Relaxed structures: Al3Ta3N8

Hydrostatic pressure was applied to Al3Ta3N8. The atoms and the lattice relaxed at each pressure.

Al3Ta3N8 (P-6), relaxed in LDA (VASP):
{"group": "P-6", "cell": {"a": 8.244, "c": 3.253}, "sites": [["Al", "3j", 0.1704, 0.7477, 0], ["N", "1c", "1/3", "2/3", 0], ["N", "1f", "2/3", "1/3", 0.5], ["N", "3j", 0.3099, 0.0168, 0], ["N", "3k", 0.0281, 0.6927, 0.5], ["Ta", "3k", 0.3917, 0.1623, 0.5]]}

Al3Ta3N8 (P-6), at 5 GPa, relaxed in LDA (VASP):
{"group": "P-6", "cell": {"a": 8.148, "c": 3.232}, "sites": [["Al", "3j", 0.166, 0.743, 0], ["N", "1c", "1/3", "2/3", 0], ["N", "1f", "2/3", "1/3", 0.5], ["N", "3j", 0.3052, 0.0121, 0], ["N", "3k", 0.0253, 0.6883, 0.5], ["Ta", "3k", 0.3914, 0.1582, 0.5]]}

Al3Ta3N8 (P-6), at 10 GPa, relaxed in LDA (VASP):
{"group": "P-6", "cell": {"a": 8.053, "c": 3.213}, "sites": [["Al", "3j", 0.1609, 0.7376, 0], ["N", "1c", "1/3", "2/3", 0], ["N", "1f", "2/3", "1/3", 0.5], ["N", "3j", 0.2991, 0.0073, 0], ["N", "3k", 0.0216, 0.6821, 0.5], ["Ta", "3k", 0.3911, 0.1536, 0.5]]}
